Relaxed structures: AuSn2

In AuSn2, every Sn atom was replaced by Ga, Ge or In. Each began in the structure of AuSn2, and the atoms and the lattice relaxed within its symmetry.

AuSn2 (C2/c), relaxed in PBEsol:
{"group": "C2/c", "cell": {"a": 8.199, "b": 7.882, "c": 5.314, "beta": 125.84}, "sites": [["Au", "4e", 0, 0.0869, 0.75], ["Sn", "8f", 0.169, 0.3635, 0.6335]]}

AuSn2 (C2/c), relaxed in r2SCAN:
{"group": "C2/c", "cell": {"a": 8.224, "b": 7.986, "c": 5.396, "beta": 126.06}, "sites": [["Au", "4e", 0, 0.0987, 0.75], ["Sn", "8f", 0.1746, 0.3683, 0.6334]]}

AuSn2 (C2/c), relaxed in HSE03:
{"group": "C2/c", "cell": {"a": 8.302, "b": 7.967, "c": 5.333, "beta": 125.84}, "sites": [["Au", "4e", 0, 0.0903, 0.75], ["Sn", "8f", 0.1699, 0.3646, 0.633]]}

AuSn2 (C2/c), relaxed in HSE06:
{"group": "C2/c", "cell": {"a": 8.288, "b": 7.956, "c": 5.324, "beta": 125.83}, "sites": [["Au", "4e", 0, 0.09, 0.75], ["Sn", "8f", 0.1698, 0.3645, 0.6328]]}

AuGa2 (Ibam), relaxed in PBEsol (doubtful):
{"group": "Ibam", "cell": {"a": 6.219, "b": 6.247, "c": 5.427}, "sites": [["Au", "4a", 0, 0, 0.25], ["Ga", "8j", 0.1432, 0.3559, 0]]}

AuGa2 (started in Ibam), relaxed in HSE03:
{"group": "C2/c", "cell": {"a": 8.347, "b": 6.284, "c": 5.494, "beta": 131.16}, "sites": [["Au", "4e", 0, 0.0001, 0.25], ["Ga", "8f", 0.1437, 0.3564, 0.1436]]}

AuGa2 (started in Ibam), relaxed in HSE06:
{"group": "C2/c", "cell": {"a": 8.334, "b": 6.275, "c": 5.484, "beta": 131.15}, "sites": [["Au", "4e", 0, 0.0001, 0.75], ["Ga", "8f", 0.1435, 0.3565, 0.1436]]}

AuGe2 (C2/c), relaxed in PBEsol (doubtful):
{"group": "C2/c", "cell": {"a": 7.481, "b": 7.363, "c": 4.992, "beta": 127.38}, "sites": [["Au", "4e", 0, 0.1037, 0.75], ["Ge", "8f", 0.1618, 0.3672, 0.5981]]}

AuGe2 (C2/c), relaxed in r2SCAN:
{"group": "C2/c", "cell": {"a": 7.532, "b": 7.434, "c": 5.053, "beta": 127.94}, "sites": [["Au", "4e", 0, 0.1081, 0.75], ["Ge", "8f", 0.1638, 0.3673, 0.5964]]}

AuGe2 (C2/c), relaxed in HSE03:
{"group": "C2/c", "cell": {"a": 7.531, "b": 7.415, "c": 5.038, "beta": 127.34}, "sites": [["Au", "4e", 0, 0.1052, 0.75], ["Ge", "8f", 0.1611, 0.368, 0.5951]]}

AuGe2 (C2/c), relaxed in HSE06:
{"group": "C2/c", "cell": {"a": 7.514, "b": 7.408, "c": 5.03, "beta": 127.33}, "sites": [["Au", "4e", 0, 0.1051, 0.75], ["Ge", "8f", 0.1611, 0.3679, 0.595]]}

AuIn2 (C2/c), relaxed in PBEsol:
{"group": "C2/c", "cell": {"a": 8.783, "b": 6.788, "c": 5.649, "beta": 129.49}, "sites": [["Au", "4e", 0, 0.0009, 0.25], ["In", "8f", 0.1531, 0.3468, 0.153]]}

AuIn2 (C2/c), relaxed in r2SCAN:
{"group": "C2/c", "cell": {"a": 8.874, "b": 6.817, "c": 5.74, "beta": 129.9}, "sites": [["Au", "4e", 0, 0.001, 0.25], ["In", "8f", 0.1535, 0.3463, 0.1534]]}

AuIn2 (C2/c), relaxed in HSE03:
{"group": "C2/c", "cell": {"a": 8.846, "b": 6.831, "c": 5.752, "beta": 129.41}, "sites": [["Au", "4e", 0, 0.0024, 0.25], ["In", "8f", 0.1538, 0.3464, 0.1534]]}

AuIn2 (C2/c), relaxed in HSE06:
{"group": "C2/c", "cell": {"a": 8.816, "b": 6.834, "c": 5.727, "beta": 129.27}, "sites": [["Au", "4e", 0, 0.0026, 0.25], ["In", "8f", 0.1535, 0.3463, 0.153]]}

AuGa2 (C2/c), held on the lattice of AuSn2, relaxed in PBEsol (doubtful):
{"group": "C2/c", "cell": {"a": 8.2, "b": 7.882, "c": 5.314, "beta": 125.84}, "sites": [["Au", "4e", 0, 0.1093, 0.75], ["Ga", "8f", 0.1625, 0.4101, 0.7196]]}

AuGa2 (C2/c), held on the lattice of AuSn2, relaxed in r2SCAN:
{"group": "C2/c", "cell": {"a": 8.224, "b": 7.986, "c": 5.396, "beta": 126.06}, "sites": [["Au", "4e", 0, 0.1175, 0.75], ["Ga", "8f", 0.1619, 0.4178, 0.7331]]}

AuGa2 (C2/c), held on the lattice of AuSn2, relaxed in HSE03:
{"group": "C2/c", "cell": {"a": 8.299, "b": 7.969, "c": 5.334, "beta": 125.83}, "sites": [["Au", "4e", 0, 0.1102, 0.75], ["Ga", "8f", 0.1618, 0.4122, 0.7239]]}

AuGa2 (C2/c), held on the lattice of AuSn2, relaxed in HSE06:
{"group": "C2/c", "cell": {"a": 8.284, "b": 7.959, "c": 5.324, "beta": 125.82}, "sites": [["Au", "4e", 0, 0.1094, 0.75], ["Ga", "8f", 0.1616, 0.412, 0.7236]]}
